Ba2CdTeO6 (R-3)

The starting structure is a calculated one, made by putting other elements into a structure from the Materials Project or the Crystallography Open Database and relaxing it with the learned potential PET-OMat.

How was it computed?
The geometry is from r2SCAN (our DFT code, 500 eV cutoff) under symmetry constraints. Single-point runs followed with the hybrid HSE06 (our DFT code). Values from PBEsol (our DFT code) and the machine-learned potential SevenNet-0+D3(BJ) follow a separate relaxation.

Computing times, on virtual CPUs of a shared AMD EPYC server
Method | k-points | One run
r2SCAN (our DFT code) | 5×5×5 | 40 s on 1 CPU
PBEsol (our DFT code) | 5×5×5 | 29 s on 1 CPU
r2SCAN+D3(BJ)-ATM (our DFT code) | 5×5×5 | 26 s on 1 CPU
TASK (VASP) | 5×5×5 | not given
HSE06 (our DFT code) | 3×3×3 | 30 s on 1 CPU
DD-RSH-CAM (VASP) | 3×3×3 | not given
SevenNet-0+D3(BJ) | n/a | under 1 s on 1 CPU
One run is the wall time to compute the 10-atom cell from scratch, at fixed geometry with those k-points, plus any analysis of its bands, orbitals and charges, which differs between methods. One run of DD-RSH-CAM (VASP) leaves out the run for its permittivity.

Spin-orbit coupling is left out of the properties listed below, though the crystal holds Te.

Where are the atoms?
The crystal is trigonal, R-3 (No. 148, hexagonal axes), with a = 5.926 Å, c = 14.474 Å. Its sites are O 18f (0.2004, 0.3600, 0.0897); Cd 3a (0, 0, 0); Te 3b (0, 0, 1/2); Ba 6c (0, 0, 0.2500). Cd has 6 O at 2.26 Å; Te has 6 O at 1.93 Å.

What is known of its stability?
At 0 K, r2SCAN finds no imaginary vibration at the zone centre, though PBEsol finds it unstable against strain.

What does the calculation predict?
Property | r2SCAN | HSE06 | PBEsol | SevenNet-0+D3(BJ)
Band gap (eV) | 1.93 | 2.92 | 1.35 | n/a
Formation energy (eV/atom) | −2.171 | n/a | −2.016 | −2.074
Volume per atom (Å³) | 14.67 | n/a | 14.51 | 14.93
Mean static permittivity | 17.1 | n/a | 18.6 | n/a
Harmonic-mean electron mass (m_e) | 0.276 | n/a | 0.319 | n/a
Harmonic-mean hole mass (m_e) | n/a | n/a | 1.95 | n/a
Long-wavelength refractive index | 2.03 | n/a | 2.17 | n/a
Highest TO phonon at Γ (cm⁻¹) | 726 | n/a | 692 | 701

In r2SCAN the valence edge is mainly O p. The hybrid DD-RSH-CAM in the program VASP disagrees on the band gap, giving 4.27 eV.